Relaxed structures: TiNi4Cu3

Films of TiNi4Cu3 with (100) faces were cut to different thicknesses. Each has the bulk's composition, and bare surfaces. Indices refer to the conventional cell of the ordered crystal (I4/mmm). On the tetragonal axes of the simpler crystal in which Ti and Cu aren't told apart, (100) is of the type {110}. The in-plane lattice was held at the bulk's, and all atoms relaxed.

TiNi4Cu3 (I4/mmm), relaxed in PBEsol:
{"group": "I4/mmm", "cell": {"a": 3.634, "c": 13.582}, "sites": [["Cu", "2b", 0, 0, 0.5], ["Cu", "4e", 0, 0, 0.2517], ["Ni", "8g", 0, 0.5, 0.1254], ["Ti", "2a", 0, 0, 0]]}

The (100) surface of TiNi4Cu3 (I4/mmm), 3.6 Å film, relaxed in r2SCAN:
16
Lattice="13.558 0 0 0 3.6565 0 0 0 14.8172" pbc="T T F"
Cu 0 1.828 6.245
Ni 1.663 0 6.499
Ni 11.895 0 6.499
Cu 3.493 1.828 6.517
Cu 10.065 1.828 6.517
Ti 6.779 1.828 6.62
Ni 5.138 0 6.785
Ni 8.42 0 6.785
Ni 1.641 1.828 8.032
Ni 11.917 1.828 8.032
Ti 0 0 8.197
Cu 3.286 0 8.3
Cu 10.272 0 8.3
Ni 5.116 1.828 8.319
Ni 8.442 1.828 8.319
Cu 6.779 0 8.572

The (100) surface of TiNi4Cu3 (I4/mmm), 3.6 Å film, relaxed in PBEsol:
16
Lattice="13.5817 0 0 0 3.6343 0 0 0 14.8172" pbc="T T F"
Cu 0 1.817 6.272
Ni 1.674 0 6.51
Ni 11.908 0 6.51
Cu 3.487 1.817 6.52
Cu 10.095 1.817 6.52
Ti 6.791 1.817 6.625
Ni 5.144 0 6.769
Ni 8.438 0 6.769
Ni 1.647 1.817 8.048
Ni 11.934 1.817 8.048
Ti 0 0 8.192
Cu 3.304 0 8.297
Cu 10.278 0 8.297
Ni 5.117 1.817 8.308
Ni 8.465 1.817 8.308
Cu 6.791 0 8.546

The (100) surface of TiNi4Cu3 (I4/mmm), 5.5 Å film, relaxed in r2SCAN:
24
Lattice="13.558 0 0 0 3.6565 0 0 0 16.6343" pbc="T T F"
Ti 6.779 1.828 6.41
Cu 0 1.828 6.456
Cu 3.429 1.828 6.512
Cu 10.129 1.828 6.512
Ni 1.683 0 6.631
Ni 5.111 0 6.608
Ni 8.447 0 6.608
Ni 11.875 0 6.631
Ti 0 0 8.317
Cu 3.408 0 8.317
Cu 6.779 0 8.317
Cu 10.15 0 8.317
Ni 1.75 1.828 8.317
Ni 5.156 1.828 8.317
Ni 8.402 1.828 8.317
Ni 11.808 1.828 8.317
Ni 1.683 0 10.003
Ni 5.111 0 10.026
Ni 8.447 0 10.026
Ni 11.875 0 10.003
Cu 3.429 1.828 10.123
Cu 10.129 1.828 10.123
Cu 0 1.828 10.178
Ti 6.779 1.828 10.225

The (100) surface of TiNi4Cu3 (I4/mmm), 5.5 Å film, relaxed in PBEsol:
24
Lattice="13.5817 0 0 0 3.6343 0 0 0 16.6343" pbc="T T F"
Ti 6.791 1.817 6.424
Cu 0 1.817 6.469
Cu 3.431 1.817 6.52
Cu 10.151 1.817 6.52
Ni 1.688 0 6.639
Ni 5.123 0 6.611
Ni 8.458 0 6.611
Ni 11.893 0 6.639
Ti 0 0 8.317
Cu 3.418 0 8.317
Cu 6.791 0 8.317
Cu 10.164 0 8.317
Ni 1.752 1.817 8.317
Ni 5.163 1.817 8.317
Ni 8.418 1.817 8.317
Ni 11.829 1.817 8.317
Ni 1.688 0 9.996
Ni 5.123 0 10.023
Ni 8.458 0 10.023
Ni 11.893 0 9.996
Cu 3.431 1.817 10.114
Cu 10.151 1.817 10.114
Cu 0 1.817 10.165
Ti 6.791 1.817 10.21

The (100) surface of TiNi4Cu3 (I4/mmm), 7.3 Å film, relaxed in r2SCAN:
32
Lattice="13.558 0 0 0 3.6565 0 0 0 18.4515" pbc="T T F"
Cu 0 1.828 6.376
Cu 3.459 1.828 6.523
Ti 6.779 1.828 6.464
Cu 10.099 1.828 6.523
Ni 1.726 0 6.584
Ni 11.832 0 6.584
Ni 5.129 0 6.655
Ni 8.429 0 6.655
Ti 0 0 8.194
Ni 1.723 1.828 8.25
Ni 11.835 1.828 8.25
Cu 3.411 0 8.334
Cu 10.147 0 8.334
Ni 5.132 1.828 8.337
Ni 8.426 1.828 8.337
Cu 6.779 0 8.4
Ni 1.647 0 10.114
Ni 11.911 0 10.114
Cu 0 1.828 10.052
Cu 3.368 1.828 10.118
Cu 10.19 1.828 10.118
Ni 5.056 0 10.202
Ni 8.502 0 10.202
Ti 6.779 1.828 10.257
Ni 1.65 1.828 11.796
Ni 11.908 1.828 11.796
Cu 3.32 0 11.928
Cu 10.238 0 11.928
Ni 5.053 1.828 11.868
Ni 8.505 1.828 11.868
Ti 0 0 11.988
Cu 6.779 0 12.075

The (100) surface of TiNi4Cu3 (I4/mmm), 7.3 Å film, relaxed in PBEsol:
32
Lattice="13.5817 0 0 0 3.6343 0 0 0 18.4515" pbc="T T F"
Cu 0 1.817 6.392
Cu 3.46 1.817 6.538
Ti 6.791 1.817 6.484
Cu 10.122 1.817 6.538
Ni 1.729 0 6.595
Ni 11.852 0 6.595
Ni 5.14 0 6.664
Ni 8.442 0 6.664
Ti 0 0 8.197
Cu 3.417 0 8.337
Cu 10.165 0 8.337
Ni 1.723 1.817 8.258
Ni 5.141 1.817 8.344
Ni 8.441 1.817 8.344
Ni 11.859 1.817 8.258
Cu 6.791 0 8.402
Cu 0 1.817 10.05
Ni 1.65 0 10.107
Ni 11.932 0 10.107
Cu 3.374 1.817 10.114
Cu 10.208 1.817 10.114
Ni 5.068 0 10.193
Ni 8.514 0 10.193
Ti 6.791 1.817 10.255
Ni 1.651 1.817 11.787
Ni 11.93 1.817 11.787
Cu 3.331 0 11.914
Cu 10.251 0 11.914
Ni 5.062 1.817 11.857
Ni 8.52 1.817 11.857
Ti 0 0 11.968
Cu 6.791 0 12.06

The (100) surface of TiNi4Cu3 (I4/mmm), 9.1 Å film, relaxed in r2SCAN:
40
Lattice="13.558 0 0 0 3.6565 0 0 0 20.2686" pbc="T T F"
Cu 0 1.828 6.416
Ti 6.779 1.828 6.437
Cu 3.401 1.828 6.515
Cu 10.157 1.828 6.515
Ni 1.684 0 6.604
Ni 5.091 0 6.617
Ni 8.467 0 6.617
Ni 11.874 0 6.604
Ti 0 0 8.267
Cu 3.392 0 8.325
Cu 6.779 0 8.322
Cu 10.166 0 8.325
Ni 1.709 1.828 8.296
Ni 5.109 1.828 8.293
Ni 8.449 1.828 8.293
Ni 11.849 1.828 8.296
Ni 1.682 0 10.134
Ni 5.069 0 10.134
Ni 8.489 0 10.134
Ni 11.876 0 10.134
Cu 0 1.828 10.134
Cu 3.366 1.828 10.134
Ti 6.779 1.828 10.134
Cu 10.192 1.828 10.134
Cu 3.392 0 11.944
Cu 6.779 0 11.947
Cu 10.166 0 11.944
Ti 0 0 12.002
Ni 1.709 1.828 11.973
Ni 5.109 1.828 11.975
Ni 8.449 1.828 11.975
Ni 11.849 1.828 11.973
Ni 1.684 0 13.665
Ni 5.091 0 13.652
Ni 8.467 0 13.652
Ni 11.874 0 13.665
Cu 3.401 1.828 13.754
Ti 6.779 1.828 13.832
Cu 10.157 1.828 13.754
Cu 0 1.828 13.852

The (100) surface of TiNi4Cu3 (I4/mmm), 9.1 Å film, relaxed in PBEsol:
40
Lattice="13.5817 0 0 0 3.6343 0 0 0 20.2686" pbc="T T F"
Cu 0 1.817 6.439
Cu 3.405 1.817 6.535
Ti 6.791 1.817 6.458
Cu 10.177 1.817 6.535
Ni 1.691 0 6.622
Ni 5.103 0 6.63
Ni 8.479 0 6.63
Ni 11.891 0 6.622
Ti 0 0 8.273
Cu 3.4 0 8.335
Cu 6.791 0 8.328
Cu 10.181 0 8.335
Ni 1.71 1.817 8.31
Ni 5.12 1.817 8.305
Ni 8.461 1.817 8.305
Ni 11.872 1.817 8.31
Ni 1.683 0 10.134
Ni 5.083 0 10.134
Ni 8.499 0 10.134
Ni 11.898 0 10.134
Cu 0 1.817 10.134
Cu 3.374 1.817 10.134
Ti 6.791 1.817 10.134
Cu 10.207 1.817 10.134
Cu 3.4 0 11.934
Cu 6.791 0 11.94
Cu 10.181 0 11.934
Ti 0 0 11.996
Ni 1.71 1.817 11.959
Ni 5.12 1.817 11.964
Ni 8.461 1.817 11.964
Ni 11.872 1.817 11.959
Ni 1.691 0 13.647
Ni 5.103 0 13.639
Ni 8.479 0 13.639
Ni 11.891 0 13.647
Cu 3.405 1.817 13.734
Cu 10.177 1.817 13.734
Cu 0 1.817 13.83
Ti 6.791 1.817 13.811
